Hg2MnNiF10 (P21/c)

The starting structure is that of CdMnF5 (P21/c), with the Mn on one of its sites replaced by Ni, and Cd replaced by Hg.

VASP relaxed the atoms and the lattice in PBE+U, with PBE PAW potentials (F, Mn_pv, Ni_pv, Hg), a 520 eV cutoff, Gaussian smearing of 0.05 eV, U = 3.9 eV on Mn d, U = 6.2 eV on Ni d and 4×4×3 k-points along the computed cell's own vectors. r2SCAN was run once at that geometry, with no U, from the same starting spins. The spins are collinear and spin–orbit coupling is left out, so no moment has an orbital part. An atom's moment is the part within a sphere round it, so the atoms' moments needn't add up to the cell's. In a test, such moments on V to Ni lay typically 0.2 to 0.4 μB from measured ordered moments. In a test, a search of spin orders like the one below ended with antiparallel spins for three in four known antiferromagnets, and with parallel ones for seven in eight ferromagnets.

Computing times, on virtual CPUs of a shared Intel Xeon server
Method | k-points | Work | Runs | Total CPU time
PBE+U (VASP) | 4×4×3 | 1 cell of 28 atoms, relaxed | 9 | 23 h
r2SCAN (VASP) | 4×4×3 | 1 cell of 28 atoms, fixed geometry | 1 | 5.5 h
A total includes any relaxation, mostly from another method's geometry, and further runs for band edges, spin states, other properties or references, whose cells and meshes can differ.

The PBE+U formation energy is against the pure elements, each relaxed by the same method but with no U on Mn or Ni. It includes the fitted corrections of Wang et al. (2021) that the Materials Project uses: −0.462 eV for each F, −1.668 eV for each Mn and −2.541 eV for each Ni. In a test on known compounds, such values lay typically 0.05 eV per atom from measured enthalpies, and over 0.18 in one case of ten. It doesn't show whether the crystal is stable against other compounds.

The crystal is monoclinic (P21/c). Its 28-atom cell in JSON:
{"lattice_angstrom": [[7.661, 0.0, -0.2882], [0.0, 6.7085, 0.0], [-4.0626, 0.0, 7.9776]], "species": ["F", "F", "F", "F", "F", "F", "F", "F", "F", "F", "F", "F", "F", "F", "F", "F", "F", "F", "F", "F", "Mn", "Mn", "Ni", "Ni", "Hg", "Hg", "Hg", "Hg"], "fractional": [[0.0625, 0.7085, 0.0668], [0.0625, 0.7915, 0.5668], [0.7665, 0.5203, 0.5559], [0.7665, 0.9797, 0.0559], [0.4727, 0.7265, 0.9676], [0.9375, 0.2915, 0.9332], [0.4727, 0.7735, 0.4676], [0.1735, 0.0951, 0.2334], [0.5678, 0.5343, 0.7258], [0.8265, 0.9049, 0.7666], [0.5273, 0.2265, 0.5324], [0.2335, 0.4797, 0.4441], [0.1735, 0.4049, 0.7334], [0.8265, 0.5951, 0.2666], [0.4322, 0.4657, 0.2742], [0.9375, 0.2085, 0.4332], [0.2335, 0.0203, 0.9441], [0.5678, 0.9657, 0.2258], [0.5273, 0.2735, 0.0324], [0.4322, 0.0343, 0.7742], [0.5, 0.0, 0.0], [0.5, 0.5, 0.5], [0.0, 0.5, 0.5], [0.0, 0.0, 0.0], [0.7759, 0.5015, 0.0205], [0.2241, 0.0015, 0.4795], [0.7759, 0.9985, 0.5205], [0.2241, 0.4985, 0.9795]]}

Spin moments in μB, in the same order of atoms:
PBE+U: 0.02 0.02 0.01 0.01 −0.01 0.02 −0.01 0.02 0.00 0.02 −0.01 0.01 0.02 0.02 0.00 0.02 0.01 0.00 −0.01 0.00 3.03 3.03 1.83 1.83 0.00 0.00 0.00 0.00
r2SCAN: 0.03 0.03 0.04 0.04 0.01 0.03 0.01 0.03 0.03 0.03 0.01 0.04 0.03 0.03 0.03 0.03 0.04 0.03 0.01 0.03 2.88 2.88 1.73 1.73 0.01 0.01 0.01 0.01

Net spin moment of the 28-atom cell: PBE+U gives 10.00 μB, r2SCAN gives 9.99 μB
Formation energy: PBE+U gives −2.111 eV/atom
Volume: PBE+U gives 14.36 Å³ per atom

In PBE+U the state given has parallel spins, and a gap at the computed k-points. Its spins started with sizes of 5 μB on Mn and 3 μB on Ni. The crystal was first relaxed from a start with parallel spins, and two other patterns of signs were then tried at that geometry. The first state is the one given. The nearest other had antiparallel spins that cancel, and lay within 1 meV per atom of Mn or Ni of it, above or below. So small a difference leaves the true order open. The relaxation kept the symmetry of the atoms and their starting spins. Any distortions of under 0.02 Å were then averaged out.